Relaxed structures: Ge4Si7C

Biaxial strain was applied to Ge4Si7C in the (0001) plane. Positive strain is tensile. Indices refer to the conventional cell of the ordered crystal (P3m1). The atoms and the rest of the lattice relaxed, so that the only stress is the imposed one.

Ge4Si7C (P3m1), relaxed in PBEsol (GPAW):
{"group": "P3m1", "cell": {"a": 3.79, "c": 18.695}, "sites": [["C", "1b", "1/3", "2/3", 0.2923], ["Ge", "1a", 0, 0, 0.1364], ["Ge", "1b", "1/3", "2/3", 0.4004], ["Ge", "1b", "1/3", "2/3", 0.9189], ["Ge", "1c", "2/3", "1/3", 0.5754], ["Si", "1a", 0, 0, 0.2643], ["Si", "1a", 0, 0, 0.6218], ["Si", "1a", 0, 0, 0.7473], ["Si", "1b", "1/3", "2/3", 0.7904], ["Si", "1c", "2/3", "1/3", 0.0903], ["Si", "1c", "2/3", "1/3", 0.4475], ["Si", "1c", "2/3", "1/3", 0.9651]]}

Ge4Si7C (P3m1), relaxed in LDA (our DFT code):
{"group": "P3m1", "cell": {"a": 3.752, "c": 18.515}, "sites": [["C", "1b", "1/3", "2/3", 0.2924], ["Ge", "1a", 0, 0, 0.1366], ["Ge", "1b", "1/3", "2/3", 0.4003], ["Ge", "1b", "1/3", "2/3", 0.919], ["Ge", "1c", "2/3", "1/3", 0.575], ["Si", "1a", 0, 0, 0.2642], ["Si", "1a", 0, 0, 0.6214], ["Si", "1a", 0, 0, 0.7472], ["Si", "1b", "1/3", "2/3", 0.7907], ["Si", "1c", "2/3", "1/3", 0.0907], ["Si", "1c", "2/3", "1/3", 0.4473], ["Si", "1c", "2/3", "1/3", 0.9651]]}

Ge4Si7C (P3m1), relaxed in HISS (our DFT code):
{"group": "P3m1", "cell": {"a": 3.764, "c": 18.579}, "sites": [["C", "1b", "1/3", "2/3", 0.2934], ["Ge", "1a", 0, 0, 0.1356], ["Ge", "1b", "1/3", "2/3", 0.4018], ["Ge", "1b", "1/3", "2/3", 0.919], ["Ge", "1c", "2/3", "1/3", 0.5758], ["Si", "1a", 0, 0, 0.263], ["Si", "1a", 0, 0, 0.6212], ["Si", "1a", 0, 0, 0.7473], ["Si", "1b", "1/3", "2/3", 0.7905], ["Si", "1c", "2/3", "1/3", 0.0903], ["Si", "1c", "2/3", "1/3", 0.4477], ["Si", "1c", "2/3", "1/3", 0.9645]]}

Ge4Si7C (P3m1), -1.5% biaxial strain in the (0001) plane, relaxed in r2SCAN (our DFT code):
{"group": "P3m1", "cell": {"a": 3.733, "c": 18.761}, "sites": [["C", "1b", "1/3", "2/3", 0.2928], ["Ge", "1a", 0, 0, 0.137], ["Ge", "1b", "1/3", "2/3", 0.4003], ["Ge", "1b", "1/3", "2/3", 0.9185], ["Ge", "1c", "2/3", "1/3", 0.5747], ["Si", "1a", 0, 0, 0.2639], ["Si", "1a", 0, 0, 0.6218], ["Si", "1a", 0, 0, 0.7468], ["Si", "1b", "1/3", "2/3", 0.791], ["Si", "1c", "2/3", "1/3", 0.0901], ["Si", "1c", "2/3", "1/3", 0.4478], ["Si", "1c", "2/3", "1/3", 0.9654]]}

Ge4Si7C (P3m1), -1.5% biaxial strain in the (0001) plane, relaxed in PBEsol (GPAW):
{"group": "P3m1", "cell": {"a": 3.733, "c": 18.823}, "sites": [["C", "1b", "1/3", "2/3", 0.292], ["Ge", "1a", 0, 0, 0.1376], ["Ge", "1b", "1/3", "2/3", 0.3993], ["Ge", "1b", "1/3", "2/3", 0.9184], ["Ge", "1c", "2/3", "1/3", 0.5744], ["Si", "1a", 0, 0, 0.2644], ["Si", "1a", 0, 0, 0.6223], ["Si", "1a", 0, 0, 0.7468], ["Si", "1b", "1/3", "2/3", 0.7911], ["Si", "1c", "2/3", "1/3", 0.0901], ["Si", "1c", "2/3", "1/3", 0.4477], ["Si", "1c", "2/3", "1/3", 0.9659]]}

Ge4Si7C (P3m1), -1.5% biaxial strain in the (0001) plane, relaxed in LDA (our DFT code):
{"group": "P3m1", "cell": {"a": 3.696, "c": 18.64}, "sites": [["C", "1b", "1/3", "2/3", 0.2922], ["Ge", "1a", 0, 0, 0.1377], ["Ge", "1b", "1/3", "2/3", 0.3993], ["Ge", "1b", "1/3", "2/3", 0.9185], ["Ge", "1c", "2/3", "1/3", 0.5741], ["Si", "1a", 0, 0, 0.2643], ["Si", "1a", 0, 0, 0.6218], ["Si", "1a", 0, 0, 0.7466], ["Si", "1b", "1/3", "2/3", 0.7914], ["Si", "1c", "2/3", "1/3", 0.0904], ["Si", "1c", "2/3", "1/3", 0.4476], ["Si", "1c", "2/3", "1/3", 0.9659]]}

Ge4Si7C (P3m1), -1.5% biaxial strain in the (0001) plane, relaxed in HISS (our DFT code):
{"group": "P3m1", "cell": {"a": 3.708, "c": 18.686}, "sites": [["C", "1b", "1/3", "2/3", 0.2933], ["Ge", "1a", 0, 0, 0.1365], ["Ge", "1b", "1/3", "2/3", 0.4011], ["Ge", "1b", "1/3", "2/3", 0.9185], ["Ge", "1c", "2/3", "1/3", 0.575], ["Si", "1a", 0, 0, 0.263], ["Si", "1a", 0, 0, 0.6216], ["Si", "1a", 0, 0, 0.7468], ["Si", "1b", "1/3", "2/3", 0.791], ["Si", "1c", "2/3", "1/3", 0.09], ["Si", "1c", "2/3", "1/3", 0.4479], ["Si", "1c", "2/3", "1/3", 0.9652]]}

Ge4Si7C (P3m1), -0.75% biaxial strain in the (0001) plane, relaxed in r2SCAN (our DFT code):
{"group": "P3m1", "cell": {"a": 3.761, "c": 18.706}, "sites": [["C", "1b", "1/3", "2/3", 0.2928], ["Ge", "1a", 0, 0, 0.1365], ["Ge", "1b", "1/3", "2/3", 0.4006], ["Ge", "1b", "1/3", "2/3", 0.9188], ["Ge", "1c", "2/3", "1/3", 0.5751], ["Si", "1a", 0, 0, 0.2638], ["Si", "1a", 0, 0, 0.6216], ["Si", "1a", 0, 0, 0.7471], ["Si", "1b", "1/3", "2/3", 0.7908], ["Si", "1c", "2/3", "1/3", 0.0902], ["Si", "1c", "2/3", "1/3", 0.4476], ["Si", "1c", "2/3", "1/3", 0.9651]]}

Ge4Si7C (P3m1), -0.75% biaxial strain in the (0001) plane, relaxed in PBEsol (GPAW):
{"group": "P3m1", "cell": {"a": 3.762, "c": 18.757}, "sites": [["C", "1b", "1/3", "2/3", 0.2921], ["Ge", "1a", 0, 0, 0.137], ["Ge", "1b", "1/3", "2/3", 0.3999], ["Ge", "1b", "1/3", "2/3", 0.9186], ["Ge", "1c", "2/3", "1/3", 0.5749], ["Si", "1a", 0, 0, 0.2644], ["Si", "1a", 0, 0, 0.622], ["Si", "1a", 0, 0, 0.7471], ["Si", "1b", "1/3", "2/3", 0.7907], ["Si", "1c", "2/3", "1/3", 0.0902], ["Si", "1c", "2/3", "1/3", 0.4476], ["Si", "1c", "2/3", "1/3", 0.9655]]}

Ge4Si7C (P3m1), -0.75% biaxial strain in the (0001) plane, relaxed in LDA (our DFT code):
{"group": "P3m1", "cell": {"a": 3.724, "c": 18.575}, "sites": [["C", "1b", "1/3", "2/3", 0.2923], ["Ge", "1a", 0, 0, 0.1371], ["Ge", "1b", "1/3", "2/3", 0.3998], ["Ge", "1b", "1/3", "2/3", 0.9188], ["Ge", "1c", "2/3", "1/3", 0.5746], ["Si", "1a", 0, 0, 0.2643], ["Si", "1a", 0, 0, 0.6216], ["Si", "1a", 0, 0, 0.7469], ["Si", "1b", "1/3", "2/3", 0.7911], ["Si", "1c", "2/3", "1/3", 0.0906], ["Si", "1c", "2/3", "1/3", 0.4474], ["Si", "1c", "2/3", "1/3", 0.9655]]}

Ge4Si7C (P3m1), -0.75% biaxial strain in the (0001) plane, relaxed in HISS (our DFT code):
{"group": "P3m1", "cell": {"a": 3.736, "c": 18.631}, "sites": [["C", "1b", "1/3", "2/3", 0.2933], ["Ge", "1a", 0, 0, 0.1361], ["Ge", "1b", "1/3", "2/3", 0.4015], ["Ge", "1b", "1/3", "2/3", 0.9188], ["Ge", "1c", "2/3", "1/3", 0.5754], ["Si", "1a", 0, 0, 0.263], ["Si", "1a", 0, 0, 0.6214], ["Si", "1a", 0, 0, 0.747], ["Si", "1b", "1/3", "2/3", 0.7908], ["Si", "1c", "2/3", "1/3", 0.0902], ["Si", "1c", "2/3", "1/3", 0.4478], ["Si", "1c", "2/3", "1/3", 0.9649]]}

Ge4Si7C (P3m1), +0.75% biaxial strain in the (0001) plane, relaxed in r2SCAN (our DFT code):
{"group": "P3m1", "cell": {"a": 3.818, "c": 18.602}, "sites": [["C", "1b", "1/3", "2/3", 0.293], ["Ge", "1a", 0, 0, 0.1355], ["Ge", "1b", "1/3", "2/3", 0.4013], ["Ge", "1b", "1/3", "2/3", 0.9192], ["Ge", "1c", "2/3", "1/3", 0.5758], ["Si", "1a", 0, 0, 0.2637], ["Si", "1a", 0, 0, 0.6213], ["Si", "1a", 0, 0, 0.7476], ["Si", "1b", "1/3", "2/3", 0.7902], ["Si", "1c", "2/3", "1/3", 0.0905], ["Si", "1c", "2/3", "1/3", 0.4474], ["Si", "1c", "2/3", "1/3", 0.9645]]}

Ge4Si7C (P3m1), +0.75% biaxial strain in the (0001) plane, relaxed in PBEsol (GPAW):
{"group": "P3m1", "cell": {"a": 3.819, "c": 18.635}, "sites": [["C", "1b", "1/3", "2/3", 0.2923], ["Ge", "1a", 0, 0, 0.1359], ["Ge", "1b", "1/3", "2/3", 0.4008], ["Ge", "1b", "1/3", "2/3", 0.9191], ["Ge", "1c", "2/3", "1/3", 0.5758], ["Si", "1a", 0, 0, 0.2642], ["Si", "1a", 0, 0, 0.6216], ["Si", "1a", 0, 0, 0.7476], ["Si", "1b", "1/3", "2/3", 0.7901], ["Si", "1c", "2/3", "1/3", 0.0904], ["Si", "1c", "2/3", "1/3", 0.4473], ["Si", "1c", "2/3", "1/3", 0.9648]]}

Ge4Si7C (P3m1), +0.75% biaxial strain in the (0001) plane, relaxed in LDA (our DFT code):
{"group": "P3m1", "cell": {"a": 3.78, "c": 18.457}, "sites": [["C", "1b", "1/3", "2/3", 0.2925], ["Ge", "1a", 0, 0, 0.1361], ["Ge", "1b", "1/3", "2/3", 0.4007], ["Ge", "1b", "1/3", "2/3", 0.9193], ["Ge", "1c", "2/3", "1/3", 0.5755], ["Si", "1a", 0, 0, 0.2641], ["Si", "1a", 0, 0, 0.6212], ["Si", "1a", 0, 0, 0.7475], ["Si", "1b", "1/3", "2/3", 0.7904], ["Si", "1c", "2/3", "1/3", 0.0908], ["Si", "1c", "2/3", "1/3", 0.4472], ["Si", "1c", "2/3", "1/3", 0.9648]]}

Ge4Si7C (P3m1), +0.75% biaxial strain in the (0001) plane, relaxed in HISS (our DFT code):
{"group": "P3m1", "cell": {"a": 3.792, "c": 18.525}, "sites": [["C", "1b", "1/3", "2/3", 0.2933], ["Ge", "1a", 0, 0, 0.1351], ["Ge", "1b", "1/3", "2/3", 0.4021], ["Ge", "1b", "1/3", "2/3", 0.9192], ["Ge", "1c", "2/3", "1/3", 0.5761], ["Si", "1a", 0, 0, 0.2629], ["Si", "1a", 0, 0, 0.6211], ["Si", "1a", 0, 0, 0.7476], ["Si", "1b", "1/3", "2/3", 0.7902], ["Si", "1c", "2/3", "1/3", 0.0905], ["Si", "1c", "2/3", "1/3", 0.4475], ["Si", "1c", "2/3", "1/3", 0.9642]]}

Ge4Si7C (P3m1), +1.5% biaxial strain in the (0001) plane, relaxed in r2SCAN (our DFT code):
{"group": "P3m1", "cell": {"a": 3.847, "c": 18.552}, "sites": [["C", "1b", "1/3", "2/3", 0.293], ["Ge", "1a", 0, 0, 0.1351], ["Ge", "1b", "1/3", "2/3", 0.4016], ["Ge", "1b", "1/3", "2/3", 0.9195], ["Ge", "1c", "2/3", "1/3", 0.5761], ["Si", "1a", 0, 0, 0.2636], ["Si", "1a", 0, 0, 0.6211], ["Si", "1a", 0, 0, 0.7478], ["Si", "1b", "1/3", "2/3", 0.79], ["Si", "1c", "2/3", "1/3", 0.0906], ["Si", "1c", "2/3", "1/3", 0.4472], ["Si", "1c", "2/3", "1/3", 0.9642]]}

Ge4Si7C (P3m1), +1.5% biaxial strain in the (0001) plane, relaxed in PBEsol (GPAW):
{"group": "P3m1", "cell": {"a": 3.847, "c": 18.577}, "sites": [["C", "1b", "1/3", "2/3", 0.2923], ["Ge", "1a", 0, 0, 0.1355], ["Ge", "1b", "1/3", "2/3", 0.4011], ["Ge", "1b", "1/3", "2/3", 0.9194], ["Ge", "1c", "2/3", "1/3", 0.5761], ["Si", "1a", 0, 0, 0.2642], ["Si", "1a", 0, 0, 0.6214], ["Si", "1a", 0, 0, 0.7479], ["Si", "1b", "1/3", "2/3", 0.7899], ["Si", "1c", "2/3", "1/3", 0.0906], ["Si", "1c", "2/3", "1/3", 0.4471], ["Si", "1c", "2/3", "1/3", 0.9645]]}

Ge4Si7C (P3m1), +1.5% biaxial strain in the (0001) plane, relaxed in LDA (our DFT code):
{"group": "P3m1", "cell": {"a": 3.808, "c": 18.401}, "sites": [["C", "1b", "1/3", "2/3", 0.2926], ["Ge", "1a", 0, 0, 0.1356], ["Ge", "1b", "1/3", "2/3", 0.4011], ["Ge", "1b", "1/3", "2/3", 0.9195], ["Ge", "1c", "2/3", "1/3", 0.5758], ["Si", "1a", 0, 0, 0.2641], ["Si", "1a", 0, 0, 0.621], ["Si", "1a", 0, 0, 0.7478], ["Si", "1b", "1/3", "2/3", 0.7902], ["Si", "1c", "2/3", "1/3", 0.0909], ["Si", "1c", "2/3", "1/3", 0.447], ["Si", "1c", "2/3", "1/3", 0.9645]]}

Ge4Si7C (P3m1), +1.5% biaxial strain in the (0001) plane, relaxed in r2SCAN+SOC (our DFT code):
{"group": "P3m1", "cell": {"a": 3.846, "c": 18.552}, "sites": [["C", "1b", "1/3", "2/3", 0.293], ["Ge", "1a", 0, 0, 0.1351], ["Ge", "1b", "1/3", "2/3", 0.4016], ["Ge", "1b", "1/3", "2/3", 0.9195], ["Ge", "1c", "2/3", "1/3", 0.5761], ["Si", "1a", 0, 0, 0.2636], ["Si", "1a", 0, 0, 0.6211], ["Si", "1a", 0, 0, 0.7479], ["Si", "1b", "1/3", "2/3", 0.79], ["Si", "1c", "2/3", "1/3", 0.0906], ["Si", "1c", "2/3", "1/3", 0.4473], ["Si", "1c", "2/3", "1/3", 0.9642]]}

Ge4Si7C (P3m1), +1.5% biaxial strain in the (0001) plane, relaxed in HISS (our DFT code):
{"group": "P3m1", "cell": {"a": 3.821, "c": 18.472}, "sites": [["C", "1b", "1/3", "2/3", 0.2933], ["Ge", "1a", 0, 0, 0.1347], ["Ge", "1b", "1/3", "2/3", 0.4024], ["Ge", "1b", "1/3", "2/3", 0.9195], ["Ge", "1c", "2/3", "1/3", 0.5765], ["Si", "1a", 0, 0, 0.263], ["Si", "1a", 0, 0, 0.6209], ["Si", "1a", 0, 0, 0.7479], ["Si", "1b", "1/3", "2/3", 0.79], ["Si", "1c", "2/3", "1/3", 0.0907], ["Si", "1c", "2/3", "1/3", 0.4473], ["Si", "1c", "2/3", "1/3", 0.964]]}

Ge4Si7C (P3m1), +1.5% biaxial strain in the (0001) plane, other dimensions held, relaxed in r2SCAN (our DFT code):
{"group": "P3m1", "cell": {"a": 3.847, "c": 18.654}, "sites": [["C", "1b", "1/3", "2/3", 0.2932], ["Ge", "1a", 0, 0, 0.1353], ["Ge", "1b", "1/3", "2/3", 0.4015], ["Ge", "1b", "1/3", "2/3", 0.9193], ["Ge", "1c", "2/3", "1/3", 0.576], ["Si", "1a", 0, 0, 0.2636], ["Si", "1a", 0, 0, 0.6212], ["Si", "1a", 0, 0, 0.7477], ["Si", "1b", "1/3", "2/3", 0.7901], ["Si", "1c", "2/3", "1/3", 0.0905], ["Si", "1c", "2/3", "1/3", 0.4473], ["Si", "1c", "2/3", "1/3", 0.9643]]}

Ge4Si7C (P3m1), +1.5% biaxial strain in the (0001) plane, other dimensions held, relaxed in PBEsol (GPAW):
{"group": "P3m1", "cell": {"a": 3.847, "c": 18.695}, "sites": [["C", "1b", "1/3", "2/3", 0.2926], ["Ge", "1a", 0, 0, 0.1356], ["Ge", "1b", "1/3", "2/3", 0.401], ["Ge", "1b", "1/3", "2/3", 0.9192], ["Ge", "1c", "2/3", "1/3", 0.5759], ["Si", "1a", 0, 0, 0.2642], ["Si", "1a", 0, 0, 0.6215], ["Si", "1a", 0, 0, 0.7477], ["Si", "1b", "1/3", "2/3", 0.79], ["Si", "1c", "2/3", "1/3", 0.0905], ["Si", "1c", "2/3", "1/3", 0.4472], ["Si", "1c", "2/3", "1/3", 0.9646]]}

Ge4Si7C (P3m1), +1.5% biaxial strain in the (0001) plane, other dimensions held, relaxed in LDA (our DFT code):
{"group": "P3m1", "cell": {"a": 3.808, "c": 18.516}, "sites": [["C", "1b", "1/3", "2/3", 0.2928], ["Ge", "1a", 0, 0, 0.1358], ["Ge", "1b", "1/3", "2/3", 0.4009], ["Ge", "1b", "1/3", "2/3", 0.9194], ["Ge", "1c", "2/3", "1/3", 0.5756], ["Si", "1a", 0, 0, 0.264], ["Si", "1a", 0, 0, 0.6211], ["Si", "1a", 0, 0, 0.7476], ["Si", "1b", "1/3", "2/3", 0.7903], ["Si", "1c", "2/3", "1/3", 0.0908], ["Si", "1c", "2/3", "1/3", 0.4471], ["Si", "1c", "2/3", "1/3", 0.9646]]}

Ge4Si7C (P3m1), +1.5% biaxial strain in the (0001) plane, other dimensions held, relaxed in HISS (our DFT code):
{"group": "P3m1", "cell": {"a": 3.821, "c": 18.578}, "sites": [["C", "1b", "1/3", "2/3", 0.2936], ["Ge", "1a", 0, 0, 0.1348], ["Ge", "1b", "1/3", "2/3", 0.4023], ["Ge", "1b", "1/3", "2/3", 0.9194], ["Ge", "1c", "2/3", "1/3", 0.5763], ["Si", "1a", 0, 0, 0.2629], ["Si", "1a", 0, 0, 0.621], ["Si", "1a", 0, 0, 0.7477], ["Si", "1b", "1/3", "2/3", 0.7901], ["Si", "1c", "2/3", "1/3", 0.0905], ["Si", "1c", "2/3", "1/3", 0.4474], ["Si", "1c", "2/3", "1/3", 0.9641]]}
